Ti3Ta2Ru4Co (P4mm)

The starting structure is that of TiRu (Pm-3m), with 2/5 of the Ti replaced by Ta and 1/5 of the Ru replaced by Co in one ordered arrangement.

Method
The geometry is from r2SCAN (our DFT code, 500 eV cutoff) under symmetry constraints. Single-point runs followed with the hybrid HSE06 (our DFT code). Values from PBEsol (our DFT code) and the machine-learned potential PET-OMat-S follow a separate relaxation.

Computing times, on virtual CPUs of a shared AMD EPYC server
Method | k-points | One run
r2SCAN (our DFT code) | 10×10×2 | 74 s on 1 CPU
r2SCAN (VASP) | 10×10×2 | not given
PBEsol (our DFT code) | 10×10×2 | 49 s on 1 CPU
r2SCAN (our DFT code, second run) | 10×10×2 | 62 s on 1 CPU
HSE06 (our DFT code) | 10×10×2 | 89 s on 6 CPUs
HISS (our DFT code) | 10×10×2 | 83 s on 6 CPUs
PET-OMat-S | n/a | under 1 s on 1 CPU
One run is the wall time to compute the 10-atom cell from scratch, at fixed geometry with those k-points, plus any analysis of its bands, orbitals and charges, which differs between methods.

The properties listed below are for a state with no moment on Co. HSE06 tends to make a metal's bands too wide and its moments too large, so a GGA is often nearer to measurement. The density of states is a broadened average over interpolated bands, and can be 20% or more from the value at the Fermi level itself.

Structure
The crystal is tetragonal (P4mm). Its primitive cell in extended XYZ format, in Å:
10
Lattice="3.0559 0 0 0 3.0559 0 0 0 15.6656" pbc="T T T"
Ti 0 0 6.458
Ti 0 0 9.319
Ti 0 0 12.37
Co 1.528 1.528 7.881
Ru 1.528 1.528 1.596
Ru 1.528 1.528 4.924
Ru 1.528 1.528 10.846
Ru 1.528 1.528 13.919
Ta 0 0 15.57
Ta 0 0 3.277

Stability
At 0 K, PBEsol finds no imaginary vibration at the zone centre, though PET-OMat-S finds it unstable, with imaginary vibration in a supercell of 40 atoms (down to 36i cm⁻¹).

Properties
Property | r2SCAN | HSE06 | PBEsol | PET-OMat-S
Formation energy (eV/atom) | −0.530 | n/a | −0.497 | −0.499
Volume per atom (Å³) | 14.63 | n/a | 14.38 | 14.90
Bulk modulus (GPa) | n/a | n/a | 240 | 207
Density of states at E_F (states/eV per atom) | 0.89 | 0.69 | 0.89 | n/a
Shear modulus (GPa) | n/a | n/a | 81 | 75
Debye temperature from elasticity (K) | n/a | n/a | 370 | 357
Highest phonon at Γ (cm⁻¹) | n/a | n/a | 338 | 323

It has no band gap in r2SCAN. It has none in HSE06 or HISS either.